Relaxed structures: Co2CuAl2

In Co2CuAl2, a fraction x of the Cu atoms was replaced by Ag. Every composition used one cell of 15 atoms with 3 of these sites, and the atoms and the lattice relaxed.

Co2CuAl2 (Fmmm), spin-polarized, relaxed in PBEsol (VASP):
{"group": "Fmmm", "cell": {"a": 3.994, "b": 3.997, "c": 14.825}, "sites": [["Al", "8i", 0, 0, 0.3912], ["Co", "8i", 0, 0, 0.2032], ["Cu", "4a", 0, 0, 0]]}

Co2AgAl2 (I4/mmm), spin-polarized, relaxed in PBEsol (VASP):
{"group": "I4/mmm", "cell": {"a": 2.821, "c": 16.389}, "sites": [["Ag", "2a", 0, 0, 0], ["Al", "4e", 0, 0, 0.3777], ["Co", "4e", 0, 0, 0.2072]]}
